Crystal record: InScAl2N4 (R-3m)

This crystal was built from YScAl2N4 (R-3m; itself made from ScN by substitution) by replacing Y by In.

We optimised the atoms and lattice with plane-wave PBEsol in VASP, keeping the symmetry. For comparison we relaxed it with the machine-learned potential PET-OMat-S.

Computing times, on virtual CPUs of a shared server
Method | k-points | One run
PBEsol (VASP) | 14×14×14 | 4.3 min on 2 CPUs
PET-OMat-S | n/a | under 1 s on 1 CPU
One run is the wall time to compute the 8-atom cell from scratch, at fixed geometry with those k-points, plus any analysis of its bands, orbitals and charges, which differs between methods.

Property | PBEsol | PET-OMat-S
Band gap (eV) | 1.44 | n/a
Formation energy (eV/atom) | −1.084 | −0.954
Volume per atom (Å³) | 10.09 | 10.34
Bulk modulus (GPa) | n/a | 203

In PBEsol the gap is indirect; the valence edge is mainly N p; the conduction edge is mainly Sc d.

At 0 K, PET-OMat-S finds no imaginary vibration in a supercell of 32 atoms.

The crystal is trigonal (R-3m). Its primitive cell in JSON:
{"lattice_angstrom": [[-3.0537, 0.0, 0.0], [1.5268, -2.6445, 0.0], [0.0, -1.763, 9.996]], "species": ["N", "N", "N", "N", "Al", "Al", "Sc", "In"], "fractional": [[0.6183, 0.2366, 0.1451], [0.3817, 0.7634, 0.8549], [0.1228, 0.2456, 0.6317], [0.8772, 0.7544, 0.3683], [0.2481, 0.4962, 0.2556], [0.7519, 0.5038, 0.7444], [0.5, 0.0, 0.5], [0.0, 0.0, 0.0]]}

Sc has 6 N at 2.20 Å; Al has 6 N at 2.08 to 2.09 Å; In has 6 N at 2.28 Å.